Relaxed structures: HfZr3O8

In HfZr3O8, every O atom was replaced by S or Se. Each began in the structure of HfZr3O8, and the atoms and the lattice relaxed within its symmetry.

HfZr3S8 (Cmmm), unstable to distortion according to a learned potential, relaxed in r2SCAN (VASP):
{"group": "Cmmm", "cell": {"a": 8.54, "b": 12.501, "c": 4.547}, "sites": [["Hf", "2a", 0, 0, 0], ["S", "4j", 0, 0.1194, 0.5], ["S", "4j", 0, 0.3785, 0.5], ["S", "8p", 0.2472, 0.1283, 0], ["Zr", "2b", 0, 0.5, 0], ["Zr", "4f", 0.25, 0.25, 0.5]]}

HfZr3Se8 (Cmmm), unstable to distortion according to a learned potential, relaxed in r2SCAN (VASP):
{"group": "Cmmm", "cell": {"a": 9.716, "b": 13.2, "c": 4.408}, "sites": [["Hf", "2a", 0, 0, 0], ["Se", "4j", 0, 0.1287, 0.5], ["Se", "4j", 0, 0.3684, 0.5], ["Se", "8p", 0.248, 0.1185, 0], ["Zr", "2b", 0, 0.5, 0], ["Zr", "4f", 0.25, 0.25, 0.5]]}

HfZr3Se8 (Cmmm), unstable to distortion according to a learned potential, relaxed in PBEsol (VASP):
{"group": "Cmmm", "cell": {"a": 9.835, "b": 13.258, "c": 4.146}, "sites": [["Hf", "2a", 0, 0, 0], ["Se", "4j", 0, 0.1347, 0.5], ["Se", "4j", 0, 0.3627, 0.5], ["Se", "8p", 0.2488, 0.1128, 0], ["Zr", "2b", 0, 0.5, 0], ["Zr", "4f", 0.25, 0.25, 0.5]]}
